Hf3TiP5 (Cm)

Hf3TiP5 was derived from Ti4N5 (I4/m) by replacing N by P, then replacing 75% of the Ti by Hf in an ordered pattern.

How was it computed?
r2SCAN: meta-GGA DFT (VASP), gave the structure
PBEsol: plane-wave DFT (GPAW), relaxed for itself
PET-MAD-S 1.6: machine-learned potential, relaxed for itself

Computing times, on virtual CPUs of a shared AMD EPYC server
Method | k-points | One run
r2SCAN (VASP) | 8×8×8 | not given
PBEsol (GPAW) | 8×8×8 | 4.1 min on 8 CPUs
PET-MAD-S 1.6 | n/a | under 1 s on 1 CPU
One run is the wall time to compute the 9-atom cell from scratch, at fixed geometry with those k-points, plus any analysis of its bands, orbitals and charges, which differs between methods.

The formation energy's elemental references include orthorhombic P. Optical values are for the mean permittivity over polarisations, from direct transitions, broadened by 0.1 eV or more, and lack excitons, local fields and phonons. They have a k-mesh of their own (12×12×12), which can leave them a few per cent off. Free electrons have Gaussian fillings of 0.2 eV here, and an assumed damping of 0.1 eV. In tests on known metals, the reflectance of orange or red light was typically 5 points off, but up to 30 in coloured ones such as copper and gold.

Where are the atoms?
{"space_group": "Cm (No. 8)", "abc_angstrom": [11.456, 5.163, 8.081], "angles": [90, 134.71, 90], "sites": [["P", "2a", 0.9988, 0, 0.9916], ["P", "2a", 0.6032, 0, 0.3951], ["P", "2a", 0.403, 0, 0.6103], ["P", "2a", 0.1964, 0, 0.7962], ["P", "2a", 0.7957, 0, 0.2035], ["Hf", "2a", 0.3002, 0, 0.2007], ["Hf", "2a", 0.7027, 0, 0.8037], ["Hf", "2a", 0.0998, 0, 0.3939], ["Ti", "2a", 0.9, 0, 0.605]]}

What does the calculation predict?
Property | Method and value
Formation energy (eV/atom) | r2SCAN gives −1.162, PBEsol gives −1.063, PET-MAD-S 1.6 gives −1.207
Volume per atom (Å³) | r2SCAN gives 18.87, PBEsol gives 18.28, PET-MAD-S 1.6 gives 18.58
Reflectance at 589 nm (%) | r2SCAN gives 42.0, PBEsol gives 43.6
Refractive index at 589 nm | r2SCAN gives 3.16, PBEsol gives 3.28

It has no band gap in r2SCAN, and the states at the Fermi level are mainly Hf d, Ti d and P p.

What is known of its stability?
At 0 K, PET-MAD-S 1.6 finds no imaginary vibration in a supercell of 72 atoms. Its r2SCAN energy of mixing from Ti4P5 and Hf4P5 in the I4/m structure is +15 meV/atom.